Monoclinic GeSSe from first principles

GeSSe was built from SnSSe (C2/m; itself made from SnSe2 by substitution) by replacing Sn by Ge.

How was it computed?
The geometry is from PBE+D3(BJ) (VASP, 500 eV cutoff) under symmetry constraints. Values from the machine-learned potential PET-MAD-S 1.6+D3(BJ) and PBE+D3 (GPAW) follow a separate relaxation.

Computing times, on virtual CPUs of a shared server
Method | k-points | One run
PBE+D3(BJ) (VASP) | 7×4×7 | not given
PBE+D3 (GPAW) | 7×4×7 | 3.2 min on 2 CPUs
PET-MAD-S 1.6+D3(BJ) | n/a | under 1 s on 1 CPU
One run is the wall time to compute the 6-atom cell from scratch, at fixed geometry with those k-points, plus any analysis of its bands, orbitals and charges, which differs between methods.

The formation energy's elemental references include the S8 molecule.

What does the calculation predict?
Property | PBE+D3(BJ) | PET-MAD-S 1.6+D3(BJ) | PBE+D3
Formation energy (eV/atom) | −0.239 | −0.271 | −0.226
Volume per atom (Å³) | 20.82 | 21.23 | 21.67
Bulk modulus (GPa) | 39 | 41 | n/a
Shear modulus (GPa) | 21 | 20 | n/a
Highest TO phonon at Γ (cm⁻¹) | 342 | 358 | n/a

It has no band gap in PBE+D3(BJ).

What is known of its stability?
At 0 K, PBE+D3(BJ) finds no imaginary vibration at the zone centre.

Where are the atoms?
The crystal is monoclinic, C2/m (No. 12), with a = 13.174 Å, b = 3.520 Å, c = 6.069 Å, β = 117.4°. Its sites are S 4i (0.1329, 0, 0.800); Se 4i (0.6192, 0, 0.288); Ge 4i (0.2487, 0, 0.244). Ge has 3 S at 2.41 to 2.45 and 3 Se at 2.55 to 2.56 Å.